Relaxed structures: LaAlSi2

In LaAlSi2, every Al atom was replaced by Ga, Cd or In. Each began in the structure of LaAlSi2, and the atoms and the lattice relaxed within its symmetry.

LaAlSi2 (P-3m1), relaxed in optPBE-vdW (VASP):
{"group": "P-3m1", "cell": {"a": 4.204, "c": 11.51}, "sites": [["Al", "2d", "1/3", "2/3", 0.4174], ["La", "2c", 0, 0, 0.1833], ["Si", "2d", "1/3", "2/3", 0.0067], ["Si", "2d", "1/3", "2/3", 0.6416]]}

LaGaSi2 (P-3m1), relaxed in PBEsol (our DFT code):
{"group": "P-3m1", "cell": {"a": 4.173, "c": 11.123}, "sites": [["Ga", "2d", "1/3", "2/3", 0.4084], ["La", "2c", 0, 0, 0.1859], ["Si", "2d", "1/3", "2/3", 0.0059], ["Si", "2d", "1/3", "2/3", 0.6384]]}

LaGaSi2 (P-3m1), relaxed in optPBE-vdW (VASP):
{"group": "P-3m1", "cell": {"a": 4.24, "c": 11.373}, "sites": [["Ga", "2d", "1/3", "2/3", 0.4097], ["La", "2c", 0, 0, 0.1859], ["Si", "2d", "1/3", "2/3", 0.0084], ["Si", "2d", "1/3", "2/3", 0.6385]]}

LaGaSi2 (P-3m1), relaxed in HSE06 (our DFT code):
{"group": "P-3m1", "cell": {"a": 4.196, "c": 11.309}, "sites": [["Ga", "2d", "1/3", "2/3", 0.411], ["La", "2c", 0, 0, 0.1854], ["Si", "2d", "1/3", "2/3", 0.0067], ["Si", "2d", "1/3", "2/3", 0.6382]]}

LaCdSi2 (P-3m1), relaxed in PBEsol (our DFT code):
{"group": "P-3m1", "cell": {"a": 4.302, "c": 11.165}, "sites": [["Cd", "2d", "1/3", "2/3", 0.4094], ["La", "2c", 0, 0, 0.1864], ["Si", "2d", "1/3", "2/3", 0.0085], ["Si", "2d", "1/3", "2/3", 0.6584]]}

LaCdSi2 (P-3m1), relaxed in optPBE-vdW (VASP):
{"group": "P-3m1", "cell": {"a": 4.377, "c": 11.463}, "sites": [["Cd", "2d", "1/3", "2/3", 0.411], ["La", "2c", 0, 0, 0.1875], ["Si", "2d", "1/3", "2/3", 0.0117], ["Si", "2d", "1/3", "2/3", 0.6605]]}

LaCdSi2 (P-3m1), relaxed in HSE06 (our DFT code):
{"group": "P-3m1", "cell": {"a": 4.347, "c": 11.314}, "sites": [["Cd", "2d", "1/3", "2/3", 0.4094], ["La", "2c", 0, 0, 0.1877], ["Si", "2d", "1/3", "2/3", 0.0075], ["Si", "2d", "1/3", "2/3", 0.6591]]}

LaInSi2 (P-3m1), relaxed in PBEsol (our DFT code):
{"group": "P-3m1", "cell": {"a": 4.286, "c": 11.512}, "sites": [["In", "2d", "1/3", "2/3", 0.4102], ["La", "2c", 0, 0, 0.174], ["Si", "2d", "1/3", "2/3", 0.0066], ["Si", "2d", "1/3", "2/3", 0.6625]]}

LaInSi2 (P-3m1), relaxed in optPBE-vdW (VASP):
{"group": "P-3m1", "cell": {"a": 4.358, "c": 11.807}, "sites": [["In", "2d", "1/3", "2/3", 0.4101], ["La", "2c", 0, 0, 0.1726], ["Si", "2d", "1/3", "2/3", 0.0081], ["Si", "2d", "1/3", "2/3", 0.6626]]}

LaInSi2 (P-3m1), relaxed in HSE06 (our DFT code):
{"group": "P-3m1", "cell": {"a": 4.307, "c": 11.735}, "sites": [["In", "2d", "1/3", "2/3", 0.4104], ["La", "2c", 0, 0, 0.1728], ["Si", "2d", "1/3", "2/3", 0.0068], ["Si", "2d", "1/3", "2/3", 0.66]]}

LaGaSi2 (P-3m1), held on the lattice of LaAlSi2, relaxed in r2SCAN (our DFT code):
{"group": "P-3m1", "cell": {"a": 4.171, "c": 11.533}, "sites": [["Ga", "2d", "1/3", "2/3", 0.4122], ["La", "2c", 0, 0, 0.1848], ["Si", "2d", "1/3", "2/3", 0.0066], ["Si", "2d", "1/3", "2/3", 0.6368]]}

LaGaSi2 (P-3m1), held on the lattice of LaAlSi2, relaxed in PBEsol (our DFT code):
{"group": "P-3m1", "cell": {"a": 4.153, "c": 11.287}, "sites": [["Ga", "2d", "1/3", "2/3", 0.4102], ["La", "2c", 0, 0, 0.1852], ["Si", "2d", "1/3", "2/3", 0.006], ["Si", "2d", "1/3", "2/3", 0.6391]]}

LaGaSi2 (P-3m1), held on the lattice of LaAlSi2, relaxed in optPBE-vdW (VASP):
{"group": "P-3m1", "cell": {"a": 4.204, "c": 11.51}, "sites": [["Ga", "2d", "1/3", "2/3", 0.411], ["La", "2c", 0, 0, 0.1849], ["Si", "2d", "1/3", "2/3", 0.0083], ["Si", "2d", "1/3", "2/3", 0.6393]]}

LaGaSi2 (P-3m1), held on the lattice of LaAlSi2, relaxed in HSE06 (our DFT code):
{"group": "P-3m1", "cell": {"a": 4.169, "c": 11.446}, "sites": [["Ga", "2d", "1/3", "2/3", 0.4121], ["La", "2c", 0, 0, 0.1841], ["Si", "2d", "1/3", "2/3", 0.0065], ["Si", "2d", "1/3", "2/3", 0.639]]}
